Relaxed structures: GdCoPb5

Biaxial strain was applied to GdCoPb5 in the (001) plane. Positive strain is tensile. The atoms and the rest of the lattice relaxed, so that the only stress is the imposed one.

GdCoPb5 (P4/mmm), spin-polarized, relaxed in HSE06:
{"group": "P4/mmm", "cell": {"a": 4.849, "c": 8.171}, "sites": [["Co", "1b", 0, 0, 0.5], ["Gd", "1a", 0, 0, 0], ["Pb", "1c", 0.5, 0.5, 0], ["Pb", "4i", 0, 0.5, 0.3015]]}

GdCoPb5 (P4/mmm), spin-polarized, relaxed in HISS:
{"group": "P4/mmm", "cell": {"a": 4.833, "c": 8.194}, "sites": [["Co", "1b", 0, 0, 0.5], ["Gd", "1a", 0, 0, 0], ["Pb", "1c", 0.5, 0.5, 0], ["Pb", "4i", 0, 0.5, 0.301]]}

GdCoPb5 (P4/mmm), -1% biaxial strain in the (001) plane, spin-polarized, relaxed in PBEsol:
{"group": "P4/mmm", "cell": {"a": 4.69, "c": 8.004}, "sites": [["Co", "1b", 0, 0, 0.5], ["Gd", "1a", 0, 0, 0], ["Pb", "1c", 0.5, 0.5, 0], ["Pb", "4i", 0, 0.5, 0.3065]]}

GdCoPb5 (P4/mmm), -1% biaxial strain in the (001) plane, spin-polarized, relaxed in r2SCAN:
{"group": "P4/mmm", "cell": {"a": 4.764, "c": 8.114}, "sites": [["Co", "1b", 0, 0, 0.5], ["Gd", "1a", 0, 0, 0], ["Pb", "1c", 0.5, 0.5, 0], ["Pb", "4i", 0, 0.5, 0.3053]]}

GdCoPb5 (P4/mmm), -1% biaxial strain in the (001) plane, spin-polarized, relaxed in HSE06:
{"group": "P4/mmm", "cell": {"a": 4.799, "c": 8.27}, "sites": [["Co", "1b", 0, 0, 0.5], ["Gd", "1a", 0, 0, 0], ["Pb", "1c", 0.5, 0.5, 0], ["Pb", "4i", 0, 0.5, 0.3023]]}

GdCoPb5 (P4/mmm), -1% biaxial strain in the (001) plane, spin-polarized, relaxed in HISS:
{"group": "P4/mmm", "cell": {"a": 4.779, "c": 8.328}, "sites": [["Co", "1b", 0, 0, 0.5], ["Gd", "1a", 0, 0, 0], ["Pb", "1c", 0.5, 0.5, 0], ["Pb", "4i", 0, 0.5, 0.3016]]}

GdCoPb5 (P4/mmm), +1% biaxial strain in the (001) plane, spin-polarized, relaxed in PBEsol:
{"group": "P4/mmm", "cell": {"a": 4.785, "c": 7.852}, "sites": [["Co", "1b", 0, 0, 0.5], ["Gd", "1a", 0, 0, 0], ["Pb", "1c", 0.5, 0.5, 0], ["Pb", "4i", 0, 0.5, 0.3042]]}

GdCoPb5 (P4/mmm), +1% biaxial strain in the (001) plane, spin-polarized, relaxed in r2SCAN:
{"group": "P4/mmm", "cell": {"a": 4.861, "c": 7.935}, "sites": [["Co", "1b", 0, 0, 0.5], ["Gd", "1a", 0, 0, 0], ["Pb", "1c", 0.5, 0.5, 0], ["Pb", "4i", 0, 0.5, 0.3029]]}

GdCoPb5 (P4/mmm), +1% biaxial strain in the (001) plane, spin-polarized, relaxed in HSE06:
{"group": "P4/mmm", "cell": {"a": 4.896, "c": 8.057}, "sites": [["Co", "1b", 0, 0, 0.5], ["Gd", "1a", 0, 0, 0], ["Pb", "1c", 0.5, 0.5, 0], ["Pb", "4i", 0, 0.5, 0.3007]]}

GdCoPb5 (P4/mmm), +1% biaxial strain in the (001) plane, spin-polarized, relaxed in HISS:
{"group": "P4/mmm", "cell": {"a": 4.876, "c": 8.095}, "sites": [["Co", "1b", 0, 0, 0.5], ["Gd", "1a", 0, 0, 0], ["Pb", "1c", 0.5, 0.5, 0], ["Pb", "4i", 0, 0.5, 0.3002]]}

GdCoPb5 (P4/mmm), +2% biaxial strain in the (001) plane, spin-polarized, relaxed in PBEsol:
{"group": "P4/mmm", "cell": {"a": 4.832, "c": 7.781}, "sites": [["Co", "1b", 0, 0, 0.5], ["Gd", "1a", 0, 0, 0], ["Pb", "1c", 0.5, 0.5, 0], ["Pb", "4i", 0, 0.5, 0.3031]]}

GdCoPb5 (P4/mmm), +2% biaxial strain in the (001) plane, spin-polarized, relaxed in r2SCAN:
{"group": "P4/mmm", "cell": {"a": 4.909, "c": 7.85}, "sites": [["Co", "1b", 0, 0, 0.5], ["Gd", "1a", 0, 0, 0], ["Pb", "1c", 0.5, 0.5, 0], ["Pb", "4i", 0, 0.5, 0.3017]]}

GdCoPb5 (P4/mmm), +2% biaxial strain in the (001) plane, spin-polarized, relaxed in HSE06:
{"group": "P4/mmm", "cell": {"a": 4.945, "c": 7.952}, "sites": [["Co", "1b", 0, 0, 0.5], ["Gd", "1a", 0, 0, 0], ["Pb", "1c", 0.5, 0.5, 0], ["Pb", "4i", 0, 0.5, 0.2995]]}

GdCoPb5 (P4/mmm), +2% biaxial strain in the (001) plane, spin-polarized, relaxed in HISS:
{"group": "P4/mmm", "cell": {"a": 4.924, "c": 7.993}, "sites": [["Co", "1b", 0, 0, 0.5], ["Gd", "1a", 0, 0, 0], ["Pb", "1c", 0.5, 0.5, 0], ["Pb", "4i", 0, 0.5, 0.2994]]}

GdCoPb5 (P4/mmm), +2% biaxial strain in the (001) plane, other dimensions held, spin-polarized, relaxed in PBEsol:
{"group": "P4/mmm", "cell": {"a": 4.832, "c": 7.925}, "sites": [["Co", "1b", 0, 0, 0.5], ["Gd", "1a", 0, 0, 0], ["Pb", "1c", 0.5, 0.5, 0], ["Pb", "4i", 0, 0.5, 0.3045]]}

GdCoPb5 (P4/mmm), +2% biaxial strain in the (001) plane, other dimensions held, spin-polarized, relaxed in r2SCAN:
{"group": "P4/mmm", "cell": {"a": 4.909, "c": 8.026}, "sites": [["Co", "1b", 0, 0, 0.5], ["Gd", "1a", 0, 0, 0], ["Pb", "1c", 0.5, 0.5, 0], ["Pb", "4i", 0, 0.5, 0.3032]]}

GdCoPb5 (P4/mmm), +2% biaxial strain in the (001) plane, other dimensions held, spin-polarized, relaxed in HSE06:
{"group": "P4/mmm", "cell": {"a": 4.945, "c": 8.17}, "sites": [["Co", "1b", 0, 0, 0.5], ["Gd", "1a", 0, 0, 0], ["Pb", "1c", 0.5, 0.5, 0], ["Pb", "4i", 0, 0.5, 0.3007]]}

GdCoPb5 (P4/mmm), +2% biaxial strain in the (001) plane, other dimensions held, spin-polarized, relaxed in HISS:
{"group": "P4/mmm", "cell": {"a": 4.924, "c": 8.217}, "sites": [["Co", "1b", 0, 0, 0.5], ["Gd", "1a", 0, 0, 0], ["Pb", "1c", 0.5, 0.5, 0], ["Pb", "4i", 0, 0.5, 0.3002]]}
